Relaxed structures: CuInS2

In CuInS2, every Cu atom was replaced by Li, Ag or Au. Each began in the structure of CuInS2, and the atoms and the lattice relaxed within its symmetry.

LiInS2 (P-4m2), relaxed in LDA (our DFT code):
{"group": "P-4m2", "cell": {"a": 3.909, "c": 5.597}, "sites": [["In", "1c", 0.5, 0.5, 0.5], ["Li", "1a", 0, 0, 0], ["S", "2g", 0, 0.5, 0.2359]]}

LiInS2 (P-4m2), relaxed in r2SCAN+SOC (our DFT code):
{"group": "P-4m2", "cell": {"a": 3.967, "c": 5.764}, "sites": [["In", "1c", 0.5, 0.5, 0.5], ["Li", "1a", 0, 0, 0], ["S", "2g", 0, 0.5, 0.2424]]}

LiInS2 (P-4m2), relaxed in HSEsol (our DFT code):
{"group": "P-4m2", "cell": {"a": 3.929, "c": 5.709}, "sites": [["In", "1c", 0.5, 0.5, 0.5], ["Li", "1a", 0, 0, 0], ["S", "2g", 0, 0.5, 0.2423]]}

LiInS2 (P-4m2), relaxed in HSE06 (VASP):
{"group": "P-4m2", "cell": {"a": 3.965, "c": 5.764}, "sites": [["In", "1c", 0.5, 0.5, 0.5], ["Li", "1a", 0, 0, 0], ["S", "2g", 0, 0.5, 0.2435]]}

AgInS2 (P-4m2), relaxed in LDA (our DFT code):
{"group": "P-4m2", "cell": {"a": 3.977, "c": 5.823}, "sites": [["Ag", "1a", 0, 0, 0], ["In", "1c", 0.5, 0.5, 0.5], ["S", "2g", 0, 0.5, 0.2497]]}

AgInS2 (P-4m2), relaxed in r2SCAN+SOC (our DFT code):
{"group": "P-4m2", "cell": {"a": 4.02, "c": 6.071}, "sites": [["Ag", "1a", 0, 0, 0], ["In", "1c", 0.5, 0.5, 0.5], ["S", "2g", 0, 0.5, 0.2587]]}

AgInS2 (P-4m2), relaxed in HSEsol (our DFT code):
{"group": "P-4m2", "cell": {"a": 3.988, "c": 5.983}, "sites": [["Ag", "1a", 0, 0, 0], ["In", "1c", 0.5, 0.5, 0.5], ["S", "2g", 0, 0.5, 0.2583]]}

AgInS2 (P-4m2), relaxed in HSE06 (VASP):
{"group": "P-4m2", "cell": {"a": 4.025, "c": 6.102}, "sites": [["Ag", "1a", 0, 0, 0], ["In", "1c", 0.5, 0.5, 0.5], ["S", "2g", 0, 0.5, 0.2618]]}

AuInS2 (P-4m2), unstable to distortion according to a learned potential, relaxed in LDA (our DFT code):
{"group": "P-4m2", "cell": {"a": 4.022, "c": 5.671}, "sites": [["Au", "1a", 0, 0, 0], ["In", "1c", 0.5, 0.5, 0.5], ["S", "2g", 0, 0.5, 0.2439]]}

AuInS2 (P-4m2), unstable to distortion according to a learned potential, relaxed in r2SCAN+SOC (our DFT code):
{"group": "P-4m2", "cell": {"a": 4.072, "c": 5.795}, "sites": [["Au", "1a", 0, 0, 0], ["In", "1c", 0.5, 0.5, 0.5], ["S", "2g", 0, 0.5, 0.2488]]}

AuInS2 (P-4m2), unstable to distortion according to a learned potential, relaxed in HSEsol (our DFT code):
{"group": "P-4m2", "cell": {"a": 4.021, "c": 5.776}, "sites": [["Au", "1a", 0, 0, 0], ["In", "1c", 0.5, 0.5, 0.5], ["S", "2g", 0, 0.5, 0.2519]]}

AuInS2 (P-4m2), unstable to distortion according to a learned potential, relaxed in HSE06 (VASP):
{"group": "P-4m2", "cell": {"a": 4.053, "c": 5.869}, "sites": [["Au", "1a", 0, 0, 0], ["In", "1c", 0.5, 0.5, 0.5], ["S", "2g", 0, 0.5, 0.2541]]}
